Cu2InAlTe4 (I-4)

This crystal was modelled from Cu2InAlSe4 (I-4; itself made from CuInSe2 by substitution) by replacing Se by Te.

PBEsol: plane-wave DFT (Quantum ESPRESSO), gave the structure
HSE06+D3(BJ): hybrid DFT (VASP), at the PBEsol geometry
SevenNet-l3i5+D3(BJ): machine-learned potential, relaxed for itself
r2SCAN+D3(BJ): meta-GGA DFT (GPAW), at the PBEsol geometry

Computing times, on virtual CPUs of a shared server
Method | k-points | One run
PBEsol (Quantum ESPRESSO) | 5×5×5 | 2.5 min on 8 CPUs
r2SCAN+D3(BJ) (GPAW) | 5×5×5 | not given
HSE06+D3(BJ) (VASP) | 3×3×3 | not given
SevenNet-l3i5+D3(BJ) | n/a | under 1 s on 1 CPU
One run is the wall time to compute the 8-atom cell from scratch, at fixed geometry with those k-points, plus any analysis of its bands, orbitals and charges, which differs between methods.

Spin-orbit coupling is left out of the properties listed below, though the crystal holds Te.

data_Cu2InAlTe4
_symmetry_space_group_name_H-M 'I-4'
_symmetry_Int_Tables_number 82
_cell_length_a 6.094
_cell_length_b 6.094
_cell_length_c 12.17
_cell_angle_alpha 90
_cell_angle_beta 90
_cell_angle_gamma 90
loop_
_atom_site_label
_atom_site_fract_x
_atom_site_fract_y
_atom_site_fract_z
Al1 0.5 0 0.25
Cu1 0 0 0
Cu2 0 0.5 0.25
Te1 0.2267 0.2376 0.1303
In1 0 0 0.5

Al has 4 Te at 2.64 Å; In has 4 Te at 2.80 Å; Cu has 4 Te at 2.55 to 2.57 Å.

At 0 K, SevenNet-l3i5+D3(BJ) finds no imaginary vibration in a supercell of 64 atoms.

Band gap (eV): PBEsol gives 0.53, HSE06+D3(BJ) gives 1.47, r2SCAN+D3(BJ) gives 1.00
Formation energy (eV/atom): PBEsol gives −0.238, SevenNet-l3i5+D3(BJ) gives −0.228
Volume per atom (Å³): PBEsol gives 28.24, SevenNet-l3i5+D3(BJ) gives 28.27
Bulk modulus (GPa): SevenNet-l3i5+D3(BJ) gives 54

In PBEsol the gap is direct; the valence edge is mainly Te p and Cu d.